Relaxed structures: TiNbGe4

The amount of Ta in TiNbGe4 was varied, by putting it in place of one Ti atom in cells of 36 and 24 atoms. In each cell the atoms and the lattice relaxed.

Ta substituting for Ti in TiNbGe4 (F222), 16.7% Ta, relaxed in r2SCAN:
{"group": "C222", "cell": {"a": 8.815, "b": 15.061, "c": 8.706}, "sites": [["Ge", "4i", 0, 0, 0.3402], ["Ge", "4j", 0, 0.5, 0.1591], ["Ge", "4k", 0.25, 0.25, 0.5858], ["Ge", "4k", 0.25, 0.25, 0.9141], ["Ge", "8l", 0.0001, 0.3334, 0.342], ["Ge", "8l", 0.0004, 0.1675, 0.8404], ["Ge", "8l", 0.2483, 0.4155, 0.0883], ["Ge", "8l", 0.25, 0.4168, 0.4144], ["Nb", "4k", 0.25, 0.25, 0.25], ["Nb", "8l", 0.2497, 0.0832, 0.7499], ["Ta", "2a", 0, 0, 0], ["Ti", "2c", 0, 0.5, 0.5], ["Ti", "4g", 0, 0.3331, 0], ["Ti", "4h", 0, 0.1665, 0.5]]}

Ta substituting for Ti in TiNbGe4 (F222), 16.7% Ta, relaxed in PBEsol:
{"group": "C222", "cell": {"a": 8.799, "b": 14.973, "c": 8.599}, "sites": [["Ge", "4i", 0, 0, 0.3388], ["Ge", "4j", 0, 0.5, 0.1614], ["Ge", "4k", 0.25, 0.25, 0.5844], ["Ge", "4k", 0.25, 0.25, 0.9155], ["Ge", "8l", 0, 0.3334, 0.3399], ["Ge", "8l", 0.0003, 0.1675, 0.8384], ["Ge", "8l", 0.248, 0.4154, 0.0867], ["Ge", "8l", 0.25, 0.4167, 0.4158], ["Nb", "4k", 0.25, 0.25, 0.2501], ["Nb", "8l", 0.2497, 0.0832, 0.7499], ["Ta", "2a", 0, 0, 0], ["Ti", "2c", 0, 0.5, 0.5], ["Ti", "4g", 0, 0.333, 0], ["Ti", "4h", 0, 0.1665, 0.5]]}

Ta substituting for Ti in TiNbGe4 (F222), 25% Ta, relaxed in r2SCAN:
{"group": "I222", "cell": {"a": 8.724, "b": 8.817, "c": 10.031}, "sites": [["Ge", "4e", 0.1592, 0, 0], ["Ge", "4f", 0.1575, 0, 0.5], ["Ge", "8k", 0.0862, 0.2499, 0.8753], ["Ge", "8k", 0.0886, 0.2485, 0.3731], ["Ge", "8k", 0.159, 0.4993, 0.7511], ["Nb", "8k", 0.2499, 0.2499, 0.1248], ["Ta", "2b", 0, 0.5, 0.5], ["Ti", "2d", 0, 0.5, 0], ["Ti", "4i", 0, 0, 0.2494]]}

Ta substituting for Ti in TiNbGe4 (F222), 25% Ta, relaxed in PBEsol:
{"group": "I222", "cell": {"a": 8.608, "b": 8.807, "c": 9.975}, "sites": [["Ge", "4e", 0.1609, 0, 0], ["Ge", "4f", 0.16, 0, 0.5], ["Ge", "8k", 0.0845, 0.2501, 0.8753], ["Ge", "8k", 0.0867, 0.2481, 0.373], ["Ge", "8k", 0.1613, 0.4996, 0.7511], ["Nb", "8k", 0.25, 0.2501, 0.6247], ["Ta", "2b", 0, 0.5, 0.5], ["Ti", "2d", 0, 0.5, 0], ["Ti", "4i", 0, 0, 0.2493]]}
